CdHgSSe (I-4m2)

CdHgSSe was derived from CdHgSSe (Pmm2; itself made from Hg2SSe by substitution) by rearranging the Cd and Hg atoms into a pattern of space group I-4m2.

We optimised the atoms and lattice with plane-wave r2SCAN in VASP, keeping the symmetry. We then ran the hybrid PBE0 (VASP) on the result. For comparison we relaxed it with PBEsol (VASP).

Computing times, on virtual CPUs of a shared Intel Xeon server
Method | k-points | One run
r2SCAN (VASP) | 4×4×4 | not given
r2SCAN (GPAW) | 4×4×4 | 37 min on 8 CPUs
PBEsol (VASP) | 4×4×4 | not given
revTPSS (VASP) | 4×4×4 | not given
PBE0 (VASP) | 2×2×2 | not given
One run is the wall time to compute the 16-atom cell from scratch, at fixed geometry with those k-points, plus any analysis of its bands, orbitals and charges, which differs between methods.

Spin-orbit coupling is left out of the properties listed below, though the crystal holds Hg. The formation energy's elemental references include the S8 molecule.

Band gap (eV): r2SCAN gives 0.24, PBE0 gives 1.48, PBEsol gives 0.00
Formation energy (eV/atom): r2SCAN gives −0.487, PBEsol gives −0.380
Volume per atom (Å³): r2SCAN gives 27.50, PBEsol gives 26.85

The r2SCAN gap is so narrow that the bands may be crossed or inverted.

At 0 K, local-orbital LDA in the program SIESTA finds no imaginary vibration at the zone centre.

data_CdHgSSe
_symmetry_space_group_name_H-M 'I-4m2'
_symmetry_Int_Tables_number 119
_cell_length_a 8.537
_cell_length_b 8.537
_cell_length_c 12.077
_cell_angle_alpha 90
_cell_angle_beta 90
_cell_angle_gamma 90
loop_
_atom_site_label
_atom_site_fract_x
_atom_site_fract_y
_atom_site_fract_z
S1 0 0 0.2486
S2 0.5 0 0.25
S3 0 0.5 0.25
Se1 0.2481 0.2481 0
Cd1 0 0.2506 0.1319
Hg1 0.2495 0 0.3698

Cd has 2 S at 2.56 and 2 Se at 2.65 Å; Hg has 2 S at 2.58 and 2 Se at 2.66 Å.